Relaxed structures: WFe2Al

In WFe2Al, one Al atom in 8 was replaced by Ga, In or Sn. All runs used one cell of 32 atoms, in which the atoms and the lattice relaxed.

WFe2Al (P4/mmm), relaxed in PBEsol:
{"group": "P4/mmm", "cell": {"a": 2.85, "c": 5.954}, "sites": [["Al", "1d", 0.5, 0.5, 0.5], ["Fe", "2g", 0, 0, 0.2589], ["W", "1c", 0.5, 0.5, 0]]}

WFe2Al (P4/mmm), relaxed in HSE06:
{"group": "P4/mmm", "cell": {"a": 2.873, "c": 5.859}, "sites": [["Al", "1d", 0.5, 0.5, 0.5], ["Fe", "2g", 0, 0, 0.2561], ["W", "1c", 0.5, 0.5, 0]]}

Ga substituting for Al in WFe2Al (P4/mmm), 1 in 8, spin-polarized, relaxed in PBEsol (doubtful: the cells may be in different spin or electronic states, so their differences needn't come from the stated change):
{"group": "I4/mmm", "cell": {"a": 8.207, "c": 11.599}, "sites": [["Al", "2b", 0, 0, 0.5], ["Al", "4c", 0, 0.5, 0], ["Al", "8h", 0.249, 0.249, 0.5], ["Fe", "16n", 0, 0.2496, 0.3764], ["Fe", "16n", 0, 0.2505, 0.1233], ["Ga", "2a", 0, 0, 0], ["W", "4d", 0, 0.5, 0.25], ["W", "4e", 0, 0, 0.2497], ["W", "8f", 0.25, 0.25, 0.25]]}

In substituting for Al in WFe2Al (P4/mmm), 1 in 8, spin-polarized, relaxed in PBEsol (doubtful: the cells may be in different spin or electronic states, so their differences needn't come from the stated change):
{"group": "I4/mmm", "cell": {"a": 8.303, "c": 11.552}, "sites": [["Al", "2b", 0, 0, 0.5], ["Al", "4c", 0, 0.5, 0], ["Al", "8h", 0.2477, 0.2477, 0.5], ["Fe", "16n", 0, 0.2483, 0.3756], ["Fe", "16n", 0, 0.2585, 0.1279], ["In", "2a", 0, 0, 0], ["W", "4d", 0, 0.5, 0.25], ["W", "4e", 0, 0, 0.2525], ["W", "8f", 0.25, 0.25, 0.25]]}

In substituting for Al in WFe2Al (P4/mmm), 1 in 8, spin-polarized, relaxed in r2SCAN (doubtful):
{"group": "I4/mmm", "cell": {"a": 8.538, "c": 11.721}, "sites": [["Al", "2b", 0, 0, 0.5], ["Al", "4c", 0, 0.5, 0], ["Al", "8h", 0.2473, 0.2473, 0.5], ["Fe", "16n", 0, 0.249, 0.3746], ["Fe", "16n", 0, 0.2554, 0.1277], ["In", "2a", 0, 0, 0], ["W", "4d", 0, 0.5, 0.25], ["W", "4e", 0, 0, 0.253], ["W", "8f", 0.25, 0.25, 0.25]]}

Sn substituting for Al in WFe2Al (P4/mmm), 1 in 8, spin-polarized, relaxed in PBEsol (doubtful: the cells may be in different spin or electronic states, so their differences needn't come from the stated change):
{"group": "I4/mmm", "cell": {"a": 8.271, "c": 11.634}, "sites": [["Al", "2b", 0, 0, 0.5], ["Al", "4c", 0, 0.5, 0], ["Al", "8h", 0.2464, 0.2464, 0.5], ["Fe", "16n", 0, 0.2489, 0.3758], ["Fe", "16n", 0, 0.2565, 0.1264], ["Sn", "2a", 0, 0, 0], ["W", "4d", 0, 0.5, 0.25], ["W", "4e", 0, 0, 0.2532], ["W", "8f", 0.25, 0.25, 0.25]]}

Sn substituting for Al in WFe2Al (P4/mmm), 1 in 8, spin-polarized, relaxed in r2SCAN (doubtful):
{"group": "I4/mmm", "cell": {"a": 8.549, "c": 11.675}, "sites": [["Al", "2b", 0, 0, 0.5], ["Al", "4c", 0, 0.5, 0], ["Al", "8h", 0.2463, 0.2463, 0.5], ["Fe", "16n", 0, 0.2491, 0.3743], ["Fe", "16n", 0, 0.2553, 0.127], ["Sn", "2a", 0, 0, 0], ["W", "4d", 0, 0.5, 0.25], ["W", "4e", 0, 0, 0.2522], ["W", "8f", 0.25, 0.25, 0.25]]}
